Tetragonal SmNiFeIn2 from first principles

This crystal was derived from SmNiFeSn2 (I-4m2; itself made from SmCo2Ge2 by substitution) by replacing Sn by In.

Method
The geometry is from PBEsol (VASP, 500 eV cutoff) under symmetry constraints. Values from the machine-learned potential MACE-MPA-0 follow a separate relaxation.

Computing times, on virtual CPUs of a shared server
Method | k-points | One run
PBEsol (VASP) | 10×10×10 | 7.5 min on 16 CPUs
MACE-MPA-0 | n/a | under 1 s on 1 CPU
One run is the wall time to compute the 5-atom cell from scratch, at fixed geometry with those k-points, plus any analysis of its bands, orbitals and charges, which differs between methods.

A machine-learned potential finds that this structure, once disturbed, distorts and gains at least 136 meV per atom. The density of states is a broadened average over interpolated bands, and can be 20% or more from the value at the Fermi level itself. PBEsol: Without U the 4f levels lie too near the Fermi level. Bulk SmNiFeIn2 was computed with parallel spins. At its relaxed geometry under PBEsol, one antiparallel start ends within 15 meV per magnetic atom, so the true order is left open.

Structure
data_SmNiFeIn2
_symmetry_space_group_name_H-M 'I-4m2'
_symmetry_Int_Tables_number 119
_cell_length_a 4.232
_cell_length_b 4.232
_cell_length_c 11.362
_cell_angle_alpha 90
_cell_angle_beta 90
_cell_angle_gamma 90
loop_
_atom_site_label
_atom_site_fract_x
_atom_site_fract_y
_atom_site_fract_z
Fe1 0 0.5 0.25
Ni1 0.5 0 0.25
In1 0 0 0.3744
Sm1 0 0 0

Stability
At 0 K, MACE-MPA-0 finds it unstable, with imaginary vibration at the zone centre (down to 54i cm⁻¹).

Properties
Formation energy (eV/atom): PBEsol gives −0.002, MACE-MPA-0 gives −0.013
Spin moment per atom (μB): PBEsol gives 1.62
Volume per atom (Å³): PBEsol gives 20.35, MACE-MPA-0 gives 20.87
Density of states at E_F (states/eV per atom): PBEsol gives 2.46

It has no band gap in PBEsol, and the states at the Fermi level are mainly Sm f.